Relaxed structures: TaAlSi

In TaAlSi, every Ta atom was replaced by Mo or Hf. Each began in the structure of TaAlSi, and the atoms and the lattice relaxed within its symmetry.

TaAlSi (Fdd2), relaxed in PBEsol (our DFT code):
{"group": "Fdd2", "cell": {"a": 4.954, "b": 8.816, "c": 8.366}, "sites": [["Al", "8a", 0, 0, 0.3408], ["Si", "8a", 0, 0, 0.6686], ["Ta", "8a", 0, 0, 0]]}

TaAlSi (Fdd2), relaxed in LDA (VASP):
{"group": "Fdd2", "cell": {"a": 4.931, "b": 8.773, "c": 8.33}, "sites": [["Al", "8a", 0, 0, 0.3406], ["Si", "8a", 0, 0, 0.6687], ["Ta", "8a", 0, 0, 0.0001]]}

TaAlSi (Fdd2), relaxed in SOGGA (VASP):
{"group": "Fdd2", "cell": {"a": 4.943, "b": 8.812, "c": 8.338}, "sites": [["Al", "8a", 0, 0, 0.3409], ["Si", "8a", 0, 0, 0.6683], ["Ta", "8a", 0, 0, 0]]}

TaAlSi (Fdd2), relaxed in r2SCAN+SOC (our DFT code):
{"group": "Fdd2", "cell": {"a": 4.964, "b": 8.828, "c": 8.399}, "sites": [["Al", "8a", 0, 0, 0.3411], ["Si", "8a", 0, 0, 0.6681], ["Ta", "8a", 0, 0, 0.0001]]}

TaAlSi (Fdd2), relaxed in HSE06 (our DFT code):
{"group": "Fdd2", "cell": {"a": 4.971, "b": 8.813, "c": 8.405}, "sites": [["Al", "8a", 0, 0, 0.3405], ["Si", "8a", 0, 0, 0.6688], ["Ta", "8a", 0, 0, 0.9999]]}

TaAlSi (Fdd2), relaxed in HSE12s+SOC (our DFT code):
{"group": "Fdd2", "cell": {"a": 4.961, "b": 8.809, "c": 8.4}, "sites": [["Al", "8a", 0, 0, 0.3406], ["Si", "8a", 0, 0, 0.6687], ["Ta", "8a", 0, 0, 0]]}

TaAlSi (Fdd2), relaxed in optB88-vdW (CP2K):
{"group": "Fdd2", "cell": {"a": 5.012, "b": 8.867, "c": 8.492}, "sites": [["Al", "8a", 0, 0, 0.3407], ["Si", "8a", 0, 0, 0.6687], ["Ta", "8a", 0, 0, 0.9999]]}

MoAlSi (Fdd2), relaxed in PBEsol (our DFT code):
{"group": "Fdd2", "cell": {"a": 4.737, "b": 8.714, "c": 8.184}, "sites": [["Al", "8a", 0, 0, 0.3407], ["Mo", "8a", 0, 0, 0.0015], ["Si", "8a", 0, 0, 0.6672]]}

MoAlSi (Fdd2), relaxed in LDA (VASP):
{"group": "Fdd2", "cell": {"a": 4.715, "b": 8.671, "c": 8.149}, "sites": [["Al", "8a", 0, 0, 0.3406], ["Mo", "8a", 0, 0, 0.0016], ["Si", "8a", 0, 0, 0.6671]]}

MoAlSi (Fdd2), relaxed in SOGGA (VASP):
{"group": "Fdd2", "cell": {"a": 4.729, "b": 8.706, "c": 8.152}, "sites": [["Al", "8a", 0, 0, 0.3406], ["Mo", "8a", 0, 0, 0.0014], ["Si", "8a", 0, 0, 0.6673]]}

MoAlSi (Fdd2), relaxed in r2SCAN+SOC (our DFT code):
{"group": "Fdd2", "cell": {"a": 4.743, "b": 8.73, "c": 8.219}, "sites": [["Al", "8a", 0, 0, 0.3412], ["Mo", "8a", 0, 0, 0.0017], ["Si", "8a", 0, 0, 0.6664]]}

MoAlSi (Fdd2), relaxed in HSE06 (our DFT code):
{"group": "Fdd2", "cell": {"a": 4.725, "b": 8.696, "c": 8.215}, "sites": [["Al", "8a", 0, 0, 0.3417], ["Mo", "8a", 0, 0, 0.0019], ["Si", "8a", 0, 0, 0.6658]]}

MoAlSi (Fdd2), relaxed in HSE12s+SOC (our DFT code):
{"group": "Fdd2", "cell": {"a": 4.715, "b": 8.679, "c": 8.2}, "sites": [["Al", "8a", 0, 0, 0.3415], ["Mo", "8a", 0, 0, 0.0018], ["Si", "8a", 0, 0, 0.666]]}

MoAlSi (Fdd2), relaxed in optB88-vdW (CP2K):
{"group": "Fdd2", "cell": {"a": 4.784, "b": 8.766, "c": 8.322}, "sites": [["Al", "8a", 0, 0, 0.3414], ["Mo", "8a", 0, 0, 0.0018], ["Si", "8a", 0, 0, 0.6661]]}

HfAlSi (Fdd2), relaxed in PBEsol (our DFT code):
{"group": "Fdd2", "cell": {"a": 5.137, "b": 9.18, "c": 8.623}, "sites": [["Al", "8a", 0, 0, 0.3428], ["Hf", "8a", 0, 0, 0.9989], ["Si", "8a", 0, 0, 0.6677]]}

HfAlSi (Fdd2), relaxed in SOGGA (VASP):
{"group": "Fdd2", "cell": {"a": 5.127, "b": 9.176, "c": 8.586}, "sites": [["Al", "8a", 0, 0, 0.343], ["Hf", "8a", 0, 0, 0.9989], ["Si", "8a", 0, 0, 0.6674]]}

HfAlSi (Fdd2), relaxed in r2SCAN+SOC (our DFT code):
{"group": "Fdd2", "cell": {"a": 5.158, "b": 9.2, "c": 8.677}, "sites": [["Al", "8a", 0, 0, 0.343], ["Hf", "8a", 0, 0, 0.9989], ["Si", "8a", 0, 0, 0.6673]]}

HfAlSi (Fdd2), relaxed in HSE06 (our DFT code):
{"group": "Fdd2", "cell": {"a": 5.181, "b": 9.188, "c": 8.732}, "sites": [["Al", "8a", 0, 0, 0.3425], ["Hf", "8a", 0, 0, 0.9985], ["Si", "8a", 0, 0, 0.6683]]}

HfAlSi (Fdd2), relaxed in HSE12s+SOC (our DFT code):
{"group": "Fdd2", "cell": {"a": 5.179, "b": 9.188, "c": 8.726}, "sites": [["Al", "8a", 0, 0, 0.3427], ["Hf", "8a", 0, 0, 0.9984], ["Si", "8a", 0, 0, 0.6682]]}

HfAlSi (Fdd2), relaxed in optB88-vdW (CP2K):
{"group": "Fdd2", "cell": {"a": 5.211, "b": 9.232, "c": 8.775}, "sites": [["Al", "8a", 0, 0, 0.3434], ["Hf", "8a", 0, 0, 0.9983], ["Si", "8a", 0, 0, 0.6676]]}

MoAlSi (Fdd2), held on the lattice of TaAlSi, relaxed in r2SCAN (our DFT code):
{"group": "Fdd2", "cell": {"a": 4.967, "b": 8.828, "c": 8.399}, "sites": [["Al", "8a", 0, 0, 0.3408], ["Mo", "8a", 0, 0, 0], ["Si", "8a", 0, 0, 0.6685]]}

MoAlSi (Fdd2), held on the lattice of TaAlSi, relaxed in PBEsol (our DFT code):
{"group": "Fdd2", "cell": {"a": 4.954, "b": 8.817, "c": 8.366}, "sites": [["Al", "8a", 0, 0, 0.3402], ["Mo", "8a", 0, 0, 0.9998], ["Si", "8a", 0, 0, 0.6693]]}

MoAlSi (Fdd2), held on the lattice of TaAlSi, relaxed in SOGGA (VASP):
{"group": "Fdd2", "cell": {"a": 4.943, "b": 8.812, "c": 8.339}, "sites": [["Al", "8a", 0, 0, 0.3402], ["Mo", "8a", 0, 0, 0.9999], ["Si", "8a", 0, 0, 0.6692]]}

MoAlSi (Fdd2), held on the lattice of TaAlSi, relaxed in r2SCAN+SOC (our DFT code):
{"group": "Fdd2", "cell": {"a": 4.964, "b": 8.828, "c": 8.399}, "sites": [["Al", "8a", 0, 0, 0.3409], ["Mo", "8a", 0, 0, 0.0001], ["Si", "8a", 0, 0, 0.6683]]}

MoAlSi (Fdd2), held on the lattice of TaAlSi, relaxed in HSE06 (our DFT code):
{"group": "Fdd2", "cell": {"a": 4.971, "b": 8.813, "c": 8.405}, "sites": [["Al", "8a", 0, 0, 0.3408], ["Mo", "8a", 0, 0, 0.9999], ["Si", "8a", 0, 0, 0.6686]]}

MoAlSi (Fdd2), held on the lattice of TaAlSi, relaxed in HSE12s+SOC (our DFT code):
{"group": "Fdd2", "cell": {"a": 4.961, "b": 8.809, "c": 8.4}, "sites": [["Al", "8a", 0, 0, 0.3406], ["Mo", "8a", 0, 0, 0.9998], ["Si", "8a", 0, 0, 0.6689]]}

MoAlSi (Fdd2), held on the lattice of TaAlSi, relaxed in optB88-vdW (CP2K):
{"group": "Fdd2", "cell": {"a": 5.012, "b": 8.868, "c": 8.492}, "sites": [["Al", "8a", 0, 0, 0.3406], ["Mo", "8a", 0, 0, 0], ["Si", "8a", 0, 0, 0.6687]]}
